Relaxed structures: SrCuTeF

In SrCuTeF, one Te atom in 8 was replaced by Cl or Sb. All runs used one cell of 32 atoms, in which the atoms and the lattice relaxed.

SrCuTeF (P4/nmm), relaxed in r2SCAN:
{"group": "P4/nmm", "origin": 2, "cell": {"a": 4.24, "c": 9.203}, "sites": [["Cu", "2a", 0.25, 0.75, 0], ["F", "2b", 0.25, 0.75, 0.5], ["Sr", "2c", 0.25, 0.25, 0.3541], ["Te", "2c", 0.25, 0.25, 0.8261]]}

SrCuTeF (P4/nmm), relaxed in r2SCAN+D3(BJ)-ATM:
{"group": "P4/nmm", "origin": 2, "cell": {"a": 4.222, "c": 9.133}, "sites": [["Cu", "2a", 0.25, 0.75, 0], ["F", "2b", 0.25, 0.75, 0.5], ["Sr", "2c", 0.25, 0.25, 0.3535], ["Te", "2c", 0.25, 0.25, 0.8252]]}

Cl substituting for Te in SrCuTeF (P4/nmm), 1 in 8, relaxed in r2SCAN:
{"group": "I4mm", "cell": {"a": 8.521, "c": 18.888}, "sites": [["Cl", "2a", 0, 0, 0.374], ["Cu", "8d", 0, 0.2388, 0.0008], ["Cu", "8d", 0, 0.3556, 0.5236], ["F", "8d", 0, 0.2466, 0.7491], ["F", "8d", 0, 0.2491, 0.2459], ["Sr", "2a", 0, 0, 0.1753], ["Sr", "2a", 0, 0, 0.6767], ["Sr", "4b", 0, 0.5, 0.1832], ["Sr", "8c", 0.2455, 0.2455, 0.3202], ["Te", "2a", 0, 0, 0.9115], ["Te", "4b", 0, 0.5, 0.401], ["Te", "8c", 0.2478, 0.2478, 0.5839]]}

Cl substituting for Te in SrCuTeF (P4/nmm), 1 in 8, relaxed in PBEsol:
{"group": "I4mm", "cell": {"a": 8.439, "c": 18.63}, "sites": [["Cl", "2a", 0, 0, 0.3758], ["Cu", "8d", 0, 0.2363, 0.0001], ["Cu", "8d", 0, 0.354, 0.5231], ["F", "8d", 0, 0.2465, 0.7494], ["F", "8d", 0, 0.2486, 0.2461], ["Sr", "2a", 0, 0, 0.1739], ["Sr", "2a", 0, 0, 0.6764], ["Sr", "4b", 0, 0.5, 0.1832], ["Sr", "8c", 0.2449, 0.2449, 0.3212], ["Te", "2a", 0, 0, 0.9096], ["Te", "4b", 0, 0.5, 0.4009], ["Te", "8c", 0.2481, 0.2481, 0.5841]]}

Cl substituting for Te in SrCuTeF (P4/nmm), 1 in 8, relaxed in r2SCAN+D3(BJ)-ATM:
{"group": "I4mm", "cell": {"a": 8.483, "c": 18.716}, "sites": [["Cl", "2a", 0, 0, 0.3769], ["Cu", "8d", 0, 0.2383, 0.0001], ["Cu", "8d", 0, 0.3545, 0.5231], ["F", "8d", 0, 0.2466, 0.7492], ["F", "8d", 0, 0.2483, 0.2462], ["Sr", "2a", 0, 0, 0.1744], ["Sr", "2a", 0, 0, 0.6763], ["Sr", "4b", 0, 0.5, 0.1833], ["Sr", "8c", 0.2452, 0.2452, 0.3209], ["Te", "2a", 0, 0, 0.9101], ["Te", "4b", 0, 0.5, 0.4006], ["Te", "8c", 0.248, 0.248, 0.5841]]}

Sb substituting for Te in SrCuTeF (P4/nmm), 1 in 8, spin-polarized, relaxed in r2SCAN:
{"group": "I4mm", "cell": {"a": 8.456, "c": 18.552}, "sites": [["Cu", "8d", 0, 0.2323, 0.4981], ["Cu", "8d", 0, 0.2418, 0.0008], ["F", "8d", 0, 0.2501, 0.75], ["F", "8d", 0, 0.253, 0.2496], ["Sb", "2a", 0, 0, 0.4089], ["Sr", "2a", 0, 0, 0.1802], ["Sr", "2a", 0, 0, 0.6777], ["Sr", "4b", 0, 0.5, 0.1767], ["Sr", "8c", 0.2496, 0.2496, 0.323], ["Te", "2a", 0, 0, 0.9107], ["Te", "4b", 0, 0.5, 0.4187], ["Te", "8c", 0.2497, 0.2497, 0.0866]]}

Sb substituting for Te in SrCuTeF (P4/nmm), 1 in 8, spin-polarized, relaxed in PBEsol:
{"group": "I4mm", "cell": {"a": 8.37, "c": 18.276}, "sites": [["Cu", "8d", 0, 0.2346, 0.4987], ["Cu", "8d", 0, 0.2422, 0.0005], ["F", "8d", 0, 0.2501, 0.7498], ["F", "8d", 0, 0.2531, 0.2496], ["Sb", "2a", 0, 0, 0.4087], ["Sr", "2a", 0, 0, 0.1794], ["Sr", "2a", 0, 0, 0.6765], ["Sr", "4b", 0, 0.5, 0.1758], ["Sr", "8c", 0.2496, 0.2496, 0.3239], ["Te", "2a", 0, 0, 0.9101], ["Te", "4b", 0, 0.5, 0.4183], ["Te", "8c", 0.2495, 0.2495, 0.0868]]}

Sb substituting for Te in SrCuTeF (P4/nmm), 1 in 8, spin-polarized, relaxed in r2SCAN+D3(BJ)-ATM:
{"group": "I4mm", "cell": {"a": 8.421, "c": 18.407}, "sites": [["Cu", "8d", 0, 0.2334, 0.4982], ["Cu", "8d", 0, 0.2425, 0.0007], ["F", "8d", 0, 0.2501, 0.75], ["F", "8d", 0, 0.2531, 0.2496], ["Sb", "2a", 0, 0, 0.4087], ["Sr", "2a", 0, 0, 0.1799], ["Sr", "2a", 0, 0, 0.6772], ["Sr", "4b", 0, 0.5, 0.1763], ["Sr", "8c", 0.2497, 0.2497, 0.3234], ["Te", "2a", 0, 0, 0.9104], ["Te", "4b", 0, 0.5, 0.418], ["Te", "8c", 0.2497, 0.2497, 0.087]]}
